Relaxed structures: GeSe

Biaxial strain was applied to a sheet of GeSe in its plane. Positive strain is tensile. Only the atoms relaxed in the strained cells.

A sheet of GeSe, -2% biaxial strain in its plane, relaxed in PBEsol (VASP):
4
Lattice="3.9762 0 0 0 3.866 0 0 0 15.7788" pbc="T T F"
Se 2.134 2.899 6.546
Ge 0.316 0.966 6.731
Ge 2.304 2.899 9.048
Se 0.146 0.966 9.233

A sheet of GeSe, -2% biaxial strain in its plane, relaxed in PBE (CP2K):
4
Lattice="4.1642 0 0 0 3.9057 0 0 0 15.7788" pbc="T T F"
Se 2.183 2.929 6.547
Ge 0.383 0.976 6.699
Ge 2.466 2.929 9.08
Se 0.101 0.976 9.232

A sheet of GeSe, -1% biaxial strain in its plane, relaxed in PBEsol (VASP):
4
Lattice="4.0168 0 0 0 3.9054 0 0 0 15.7788" pbc="T T F"
Se 2.14 2.929 6.556
Ge 0.335 0.976 6.726
Ge 2.344 2.929 9.053
Se 0.132 0.976 9.223

A sheet of GeSe, -1% biaxial strain in its plane, relaxed in PBE (CP2K):
4
Lattice="4.2067 0 0 0 3.9456 0 0 0 15.7788" pbc="T T F"
Se 2.19 2.959 6.56
Ge 0.403 0.986 6.694
Ge 2.506 2.959 9.085
Se 0.086 0.986 9.219

A sheet of GeSe, +1% biaxial strain in its plane, relaxed in PBEsol (VASP):
4
Lattice="4.0979 0 0 0 3.9843 0 0 0 15.7788" pbc="T T F"
Se 2.151 2.988 6.578
Ge 0.374 0.996 6.715
Ge 2.423 2.988 9.064
Se 0.102 0.996 9.201

A sheet of GeSe, +1% biaxial strain in its plane, relaxed in PBE (CP2K):
4
Lattice="4.2917 0 0 0 4.0253 0 0 0 15.7788" pbc="T T F"
Se 2.205 3.019 6.586
Ge 0.44 1.006 6.683
Ge 2.586 3.019 9.096
Se 0.059 1.006 9.193

A sheet of GeSe, +2% biaxial strain in its plane, relaxed in PBEsol (VASP):
4
Lattice="4.1385 0 0 0 4.0238 0 0 0 15.7788" pbc="T T F"
Se 2.158 3.018 6.588
Ge 0.393 1.006 6.711
Ge 2.462 3.018 9.068
Se 0.088 1.006 9.19

A sheet of GeSe, +2% biaxial strain in its plane, relaxed in PBE (GPAW):
4
Lattice="4.3326 0 0 0 4.0583 0 0 0 15.7788" pbc="T T F"
Se 2.209 3.044 6.607
Ge 0.461 1.015 6.674
Ge 2.627 3.044 9.105
Se 0.043 1.015 9.172
